HfCo2ZnGe2 (P-3m1)

This crystal was built from ScCo2ZnGe2 (P-3m1) by replacing Sc by Hf.

r2SCAN: meta-GGA DFT (our DFT code), gave the structure
PBEsol: plane-wave DFT (our DFT code), relaxed for itself

Computing times, on virtual CPUs of a shared AMD EPYC server
Method | k-points | One run
r2SCAN (our DFT code) | 10×10×6 | 35 s on 1 CPU
PBEsol (our DFT code) | 10×10×6 | 33 s on 1 CPU
TPSS (VASP) | 10×10×6 | not given
HSE06 (our DFT code) | 8×8×5 | 48 s on 4 CPUs
PBEsol+DMFT (w2dynamics) | 14×14×8 | not given
One run is the wall time to compute the 6-atom cell from scratch, at fixed geometry with those k-points, plus any analysis of its bands, orbitals and charges, which differs between methods. DMFT's k-points and times are for primitive cells, which can have fewer atoms, and one run covers its bands and all the iterations of its loop.

The properties listed below are for a state with no moment on Co. The plasma energy is the unscreened one, from the bands' slopes on the Fermi surface, which was sampled on a fine grid of its own, and not on the k-mesh. It is not the plasmon's energy, which is shifted by transitions between bands. Among metals that have been measured, Drude fits to optical data mostly come within 10% of such values for simple and noble metals. They are up to about 40% lower for transition metals and their compounds, and lower still for strongly correlated ones. The mean over directions is a root mean square. Spin-orbit coupling can matter with Hf: in tests on metals with 5d elements, it lowered the plasma energy by 5% typically and 17% at most. The resistivity is only the part that phonons cause in a perfect, ordered crystal, by the Boltzmann equation with harmonic phonons and no thermal expansion. In tests, half of 74 compounds measured 1.1 to 2 times r2SCAN's value, or 1.2 to 2.1 times PBEsol's, in part from their defects. A quarter measured more, carbides often several times as much, and a few about a third less than was computed. Spin-orbit coupling is left out, and can matter with Hf: in tests with Ta, W, Re, Ir and Pt, leaving it out put the resistivity 4 to 36% low. With a mean free path under about 3 nm a real metal's resistivity begins to saturate. That is left out, and may be why PBEsol puts titanium's and vanadium's about 25% high. Vanadium's is 60% high in r2SCAN, which makes its coupling too strong. The mean over directions is the inverse of the mean conductivity, and is near a polycrystal's value.

Property | Method and value
Formation energy (eV/atom) | r2SCAN gives −0.248, PBEsol gives −0.383
Volume per atom (Å³) | r2SCAN gives 13.99, PBEsol gives 13.80
Resistivity from phonons at 300 K (mean over directions), in μΩ cm | r2SCAN gives 48.4, PBEsol gives 46.6
Drude plasma energy (mean over directions), in eV | r2SCAN gives 3.72, PBEsol gives 3.69

It has no band gap in r2SCAN. It has none in HSE06 either. VdW-DF2 in the program VASP disagrees on the volume per atom, giving 15.47 Å³. Dynamical mean-field theory (PBEsol+DMFT in w2dynamics; U = 7.3 eV and J = 0.88 eV on Co d) describes the paramagnet at 600 K. Such results depend on U and J. The paramagnet is a Fermi liquid. It has a mass enhancement of 1.3 and no large unscreened d moment.

At 0 K, r2SCAN finds no imaginary vibration in a supercell of 192 atoms.

The crystal is trigonal (P-3m1). Its primitive cell in POSCAR format:
HfCo2ZnGe2
1.0
3.9721 0 0
-1.9861 3.4399 0
0 0 6.1417
Hf Co Zn Ge
1 2 1 2
Direct
0 0 0
0.3333 0.6667 0.352
0.6667 0.3333 0.648
0 0 0.5
0.3333 0.6667 0.7473
0.6667 0.3333 0.2527